Relaxed structures: AuAl

The amount of Tl in AuAl was varied, by putting it in place of one Al atom in cells of 32, 16 and 8 atoms. In each cell the atoms and the lattice relaxed.

AuAl (Pnma), relaxed in HSEsol:
{"group": "Pnma", "cell": {"a": 6.144, "b": 3.496, "c": 6.277}, "sites": [["Al", "4c", 0.1756, 0.25, 0.9286], ["Au", "4c", 0.0083, 0.25, 0.3146]]}

Tl substituting for Al in AuAl (Pnma), 6.25% Tl, relaxed in r2SCAN:
32
Lattice="-6.3545 0 -6.6141 6.2939 0 -6.2141 0.0303 -6.9157 6.4141" pbc="T T T"
Au 1.189 -0.78 -9.766
Al -0.487 -4.322 -7.596
Al -0.268 -0.885 -7.582
Au 1.872 -4.322 -6.582
Au -1.999 -2.553 -6.476
Au -4.386 -0.846 -6.47
Au 1.938 -0.883 -6.271
Al 0.349 -5.943 -5.243
Al 0.349 -2.702 -5.243
Al -2.718 -4.322 -4.494
Al -2.639 -0.848 -4.431
Tl 3.611 -4.322 -4.32
Al 3.685 -0.881 -4.231
Au -5.159 -4.322 -3.483
Au 1.219 -0.949 -3.352
Au -1.239 -6.024 -3.159
Au -1.239 -2.621 -3.159
Au 1.091 -4.322 -3.036
Au 5.182 -2.48 -2.817
Al -3.685 -6.117 -2.235
Al -3.685 -2.528 -2.235
Al 2.665 -6.118 -1.9
Al 2.665 -2.527 -1.9
Al -0.238 -0.844 -1.168
Al -0.49 -4.322 -1.051
Au -1.952 -6.22 -0.197
Au -1.952 -2.424 -0.197
Au 4.356 -6.092 0.138
Au 1.938 -4.322 0.069
Al 0.326 -6.068 1.182
Al 0.326 -2.576 1.182
Au -1.111 -6.165 3.397

Tl substituting for Al in AuAl (Pnma), 6.25% Tl, relaxed in PBEsol:
32
Lattice="-6.3404 0 -6.6255 6.252 0 -6.198 0.0442 -6.8457 6.4118" pbc="T T T"
Au 1.155 -0.771 -9.783
Au -1.183 -2.448 -9.407
Al -0.462 -4.279 -7.597
Al -0.276 -0.864 -7.575
Au 1.89 -4.279 -6.554
Au -2.012 -2.535 -6.479
Au -4.373 -0.846 -6.48
Au 1.923 -0.866 -6.267
Al 0.322 -5.882 -5.242
Al 0.322 -2.676 -5.242
Al -2.698 -4.279 -4.494
Al -2.63 -0.839 -4.446
Tl 3.611 -4.279 -4.287
Al 3.667 -0.872 -4.232
Au -5.15 -4.279 -3.525
Au 1.2 -0.941 -3.371
Au -1.236 -5.978 -3.131
Au 1.067 -4.279 -3.084
Au -1.236 -2.579 -3.131
Al -3.692 -6.055 -2.238
Al -3.692 -2.502 -2.238
Al 2.636 -6.046 -1.895
Al 2.636 -2.511 -1.895
Al -0.231 -0.847 -1.163
Al -0.465 -4.279 -1.063
Au -1.965 -6.143 -0.198
Au -1.965 -2.414 -0.198
Au 4.329 -6.022 0.146
Au 1.943 -4.279 0.072
Al 0.307 -6.004 1.184
Al 0.307 -2.553 1.184
Au -1.095 -6.109 3.416

Tl substituting for Al in AuAl (Pnma), 6.25% Tl, relaxed in HSE06:
32
Lattice="-6.4447 0 -6.6878 6.3355 0 -6.2375 0.0546 -6.7653 6.4626" pbc="T T T"
Au 1.161 -0.767 -9.85
Au -1.223 -2.411 -9.492
Al -0.457 -4.228 -7.66
Al -0.261 -0.854 -7.633
Au 1.89 -4.228 -6.583
Au -2.046 -2.505 -6.56
Au -4.45 -0.835 -6.52
Au 1.94 -0.857 -6.295
Al 0.289 -5.82 -5.286
Al 0.289 -2.636 -5.286
Al -2.757 -4.228 -4.535
Al -2.698 -0.838 -4.482
Tl 3.632 -4.228 -4.316
Al 3.692 -0.853 -4.257
Au -5.224 -4.228 -3.554
Au 1.216 -0.924 -3.388
Au -1.26 -5.906 -3.164
Au -1.26 -2.551 -3.164
Au 1.084 -4.228 -3.089
Al -3.726 -5.978 -2.261
Al -3.726 -2.479 -2.261
Al 2.689 -5.984 -1.91
Al 2.689 -2.472 -1.91
Al -0.207 -0.837 -1.171
Al -0.449 -4.228 -1.064
Au -1.986 -6.077 -0.216
Au -1.986 -2.38 -0.216
Au 4.398 -5.952 0.128
Au 1.963 -4.228 0.093
Al 0.289 -5.939 1.191
Al 0.289 -2.517 1.191
Au -1.114 -6.046 3.433

Tl substituting for Al in AuAl (Pnma), 6.25% Tl, relaxed in HSEsol:
32
Lattice="-6.4226 0 -6.6747 6.2835 0 -6.1963 0.0696 -6.6597 6.4355" pbc="T T T"
Au 1.129 -0.759 -9.817
Au -1.24 -2.371 -9.447
Al -0.444 -4.162 -7.63
Al -0.268 -0.838 -7.601
Au 1.877 -4.162 -6.519
Au -2.055 -2.468 -6.548
Au -4.436 -0.821 -6.504
Au 1.917 -0.844 -6.265
Al 0.252 -5.738 -5.263
Al 0.252 -2.586 -5.263
Al -2.739 -4.162 -4.518
Al -2.694 -0.83 -4.477
Tl 3.614 -4.162 -4.279
Al 3.659 -0.835 -4.238
Au -5.201 -4.162 -3.57
Au 1.199 -0.906 -3.382
Au -1.258 -5.824 -3.131
Au 1.066 -4.162 -3.114
Au -1.259 -2.5 -3.132
Al -3.715 -5.879 -2.251
Al -3.715 -2.445 -2.251
Al 2.66 -5.884 -1.899
Al 2.66 -2.44 -1.899
Al -0.199 -0.827 -1.166
Al -0.422 -4.162 -1.071
Au -1.98 -5.973 -0.217
Au -1.98 -2.352 -0.217
Au 4.367 -5.856 0.127
Au 1.961 -4.162 0.105
Al 0.278 -5.847 1.187
Al 0.278 -2.477 1.187
Au -1.101 -5.954 3.424

Tl substituting for Al in AuAl (Pnma), 12.5% Tl, relaxed in r2SCAN:
16
Lattice="0 7.0277 0 -0.0483 -3.5139 -6.4323 -6.3443 3.5139 -0.2179" pbc="T T T"
Au -4.498 -0.878 -6.558
Al -6.05 0.977 -5.45
Al -6.05 4.294 -5.45
Al -2.664 -0.878 -4.512
Tl -2.648 2.635 -4.537
Au -5.157 6.149 -3.638
Au -5.17 2.635 -3.235
Au -1.165 0.727 -3.043
Au -1.165 4.544 -3.043
Al -3.691 4.48 -2.19
Al -3.691 7.819 -2.19
Al -0.299 2.635 -1.315
Al -0.469 6.149 -0.981
Au -1.965 1.065 -0.192
Au -1.965 4.206 -0.192
Au -4.443 6.149 -0.242

Tl substituting for Al in AuAl (Pnma), 12.5% Tl, relaxed in PBEsol:
16
Lattice="0 6.8855 0 -0.0751 -3.4428 -6.4671 -6.3224 3.4428 -0.2457" pbc="T T T"
Au -4.496 -0.861 -6.606
Al -6.079 0.958 -5.504
Al -6.079 4.206 -5.504
Tl -2.633 2.582 -4.565
Al -2.675 -0.861 -4.544
Au -5.16 6.025 -3.705
Au -5.183 2.582 -3.369
Au -1.186 0.719 -3.036
Au -1.186 4.446 -3.036
Al -3.713 4.369 -2.203
Al -3.713 7.681 -2.203
Al -0.253 2.582 -1.31
Al -0.428 6.025 -1.009
Au -1.967 1.043 -0.202
Au -1.967 4.121 -0.202
Au -4.386 6.025 -0.236

Tl substituting for Al in AuAl (Pnma), 12.5% Tl, relaxed in HSE06:
16
Lattice="0 6.8549 0 -0.0787 -3.4274 -6.478 -6.4177 3.4274 -0.2489" pbc="T T T"
Au -4.563 -0.857 -6.612
Al -6.188 0.947 -5.522
Al -6.188 4.194 -5.522
Tl -2.705 2.571 -4.57
Al -2.733 -0.857 -4.547
Au -5.239 5.998 -3.691
Au -5.257 2.571 -3.347
Au -1.197 0.717 -3.057
Au -1.197 4.424 -3.057
Al -3.741 4.358 -2.223
Al -3.741 7.638 -2.223
Al -0.256 2.571 -1.294
Al -0.42 5.998 -1.006
Au -1.999 1.029 -0.219
Au -1.999 4.112 -0.219
Au -4.47 5.998 -0.229

Tl substituting for Al in AuAl (Pnma), 12.5% Tl, relaxed in HSEsol:
16
Lattice="0 6.766 0 -0.0862 -3.383 -6.4388 -6.3687 3.383 -0.2554" pbc="T T T"
Au -4.529 -0.846 -6.577
Al -6.155 0.932 -5.499
Al -6.155 4.143 -5.499
Al -2.722 -0.846 -4.52
Tl -2.678 2.537 -4.539
Au -5.211 5.92 -3.68
Au -5.228 2.537 -3.375
Au -1.194 0.712 -3.032
Au -1.194 4.363 -3.032
Al -3.724 4.294 -2.212
Al -3.724 7.547 -2.212
Al -0.241 2.537 -1.273
Al -0.404 5.92 -1.014
Au -1.99 1.012 -0.218
Au -1.99 4.063 -0.218
Au -4.415 5.92 -0.217

Tl substituting for Al in AuAl (Pnma), 25% Tl, relaxed in r2SCAN:
8
Lattice="0 3.6256 0 0.0638 0 6.5011 6.353 0 0.2326" pbc="T T T"
Al 0.361 0.906 1.208
Tl 3.806 2.719 2.138
Au 1.221 2.719 3.302
Au 5.356 0.906 3.698
Al 2.641 0.906 4.54
Al 6.01 2.719 5.595
Au 4.427 0.906 6.427
Au 1.909 2.719 6.527

Tl substituting for Al in AuAl (Pnma), 25% Tl, relaxed in PBEsol:
8
Lattice="0 3.5365 0 0.1025 0 6.5758 6.2853 0 0.2737" pbc="T T T"
Al 0.323 0.884 1.227
Tl 3.803 2.652 2.194
Au 1.204 2.652 3.247
Au 5.287 0.884 3.825
Al 2.607 0.884 4.62
Al 6.045 2.652 5.688
Au 4.408 0.884 6.536
Au 1.975 2.652 6.638

Tl substituting for Al in AuAl (Pnma), 25% Tl, relaxed in HSE06:
8
Lattice="0 3.5306 0 0.1174 0 6.6129 6.3634 0 0.2888" pbc="T T T"
Au 1.878 2.648 0.09
Al 0.307 0.883 1.227
Tl 3.842 2.648 2.207
Au 1.243 2.648 3.298
Au 5.372 0.883 3.838
Al 2.664 0.883 4.653
Al 6.142 2.648 5.741
Au 4.474 0.883 6.553

Tl substituting for Al in AuAl (Pnma), 25% Tl, relaxed in HSEsol:
8
Lattice="0 3.4821 0 0.1214 0 6.564 6.3059 0 0.2915" pbc="T T T"
Au 1.882 2.612 0.093
Al 0.299 0.871 1.218
Tl 3.81 2.612 2.202
Au 1.223 2.612 3.242
Au 5.315 0.871 3.826
Al 2.641 0.871 4.616
Al 6.106 2.612 5.702
Au 4.434 0.871 6.522
